ZrNb2CN2 (P3m1)

ZrNb2CN2 was built from HfNb2CN2 (P3m1; itself made from NbN by substitution) by replacing Hf by Zr.

Method
Structure relaxed by r2SCAN in our DFT code. Relaxed separately: PBEsol (our DFT code), the machine-learned potential PET-OMAD-S and LDA (VASP).

Computing times, on virtual CPUs of a shared Intel Xeon (Granite Rapids) server
Method | k-points | One run
r2SCAN (our DFT code) | 14×14×5 | 1.8 min on 1 CPU
r2SCAN (VASP) | 14×14×5 | not given
PBEsol (our DFT code) | 14×14×5 | 44 s on 1 CPU
LDA (VASP) | 14×14×5 | not given
SCAN (VASP) | 14×14×5 | not given
PET-OMAD-S | n/a | under 1 s on 1 CPU
One run is the wall time to compute the 6-atom cell from scratch, at fixed geometry with those k-points, plus any analysis of its bands, orbitals and charges, which differs between methods.

A machine-learned potential finds that this structure, once disturbed, distorts and gains at least 9 meV per atom. The density of states is a broadened average over interpolated bands, and can be 20% or more from the value at the Fermi level itself. The formation energy's elemental references include diamond-cubic C.

Properties
Property | Method and value
Formation energy (eV/atom) | r2SCAN gives −1.196, PBEsol gives −1.187, PET-OMAD-S gives −1.209, LDA gives −1.281
Volume per atom (Å³) | r2SCAN gives 11.38, PBEsol gives 11.14, PET-OMAD-S gives 11.14, LDA gives 11.12
Bulk modulus (GPa) | PBEsol gives 301, PET-OMAD-S gives 265
Density of states at E_F (states/eV per atom) | r2SCAN gives 0.41, PBEsol gives 0.41, LDA gives 0.41
Shear modulus (GPa) | PBEsol gives 170, PET-OMAD-S gives 131
Debye temperature from elasticity (K) | PBEsol gives 688, PET-OMAD-S gives 607

It has no band gap in r2SCAN, and the states at the Fermi level are mainly Nb d.

Stability
At 0 K, PET-OMAD-S finds it unstable, with imaginary vibration in a supercell of 24 atoms (down to 199i cm⁻¹).

Structure
The crystal is trigonal (P3m1). Its primitive cell in POSCAR format:
ZrNb2CN2
1.0
2.7559 0 -1.5911
-2.7559 0 -1.5911
0 7.7877 0
C N Nb Zr
1 2 2 1
Direct
0.3333 0.6667 0.3429
0 0 0.9898
0.6667 0.3333 0.6704
0.3333 0.6667 0.8266
0 0 0.5026
0.6667 0.3333 0.1677